Computed properties of IrRhAu4Zn10 (Cmmm)

IrRhAu4Zn10 was derived from IrAu2Zn5 (I4/mmm) by replacing 50% of the Ir by Rh in an ordered pattern.

How was it computed?
The geometry is from PBEsol (VASP, 450 eV cutoff) under symmetry constraints. Values from the machine-learned potential PET-OMAD-S follow a separate relaxation.

Computing times, on virtual CPUs of a shared Intel Xeon server
Method | k-points | One run
PBEsol (VASP) | 6×6×6 | not given
r2SCAN (VASP) | 6×6×6 | not given
SCAN+rVV10 (VASP) | 6×6×6 | not given
PET-OMAD-S | n/a | under 1 s on 1 CPU
PBEsol+DMFT (w2dynamics) | 6×6×6 | 16 min on 8 CPUs
One run is the wall time to compute the 16-atom cell from scratch, at fixed geometry with those k-points, plus any analysis of its bands, orbitals and charges, which differs between methods. DMFT's k-points and times are for primitive cells, which can have fewer atoms, and one run covers its bands and all the iterations of its loop.

The density of states is a broadened average over interpolated bands, and can be 20% or more from the value at the Fermi level itself.

Where are the atoms?
The crystal is orthorhombic (Cmmm). Its primitive cell in fractional coordinates:
a, b, c = 5.63, 5.621, 7.812 Å; α, β, γ = 90°, 111.12°, 90°
Zn 0.5 0 0
Zn 0 0.5 0
Zn 0.6293 0.2491 0.7622
Zn 0.1329 0.7509 0.7622
Zn 0.8671 0.2491 0.2378
Zn 0.3707 0.7509 0.2378
Zn 0.1329 0.2491 0.7622
Zn 0.6293 0.7509 0.7622
Zn 0.3707 0.2491 0.2378
Zn 0.8671 0.7509 0.2378
Rh 0 0 0
Ir 0.5 0.5 0
Au 0.7586 0 0.5172
Au 0.2539 0.5 0.5078
Au 0.7461 0.5 0.4922
Au 0.2414 0 0.4828

What does the calculation predict?
Formation energy (eV/atom): PBEsol gives −0.227, PET-OMAD-S gives −0.244
Volume per atom (Å³): PBEsol gives 14.41, PET-OMAD-S gives 14.34
Bulk modulus (GPa): PET-OMAD-S gives 141
Density of states within 0.4 eV of E_F (states/eV per atom): PBEsol gives 0.28

It has no band gap in PBEsol. Dynamical mean-field theory (PBEsol+DMFT in w2dynamics; U = 4.5 eV and J = 0.67 eV on Rh d) describes the paramagnet at 600 K. Such results depend on U and J. The paramagnet is a Fermi liquid. It has a mass enhancement of 1.0 and no large unscreened d moment.

What is known of its stability?
At 0 K, PET-OMAD-S finds no imaginary vibration in a supercell of 64 atoms.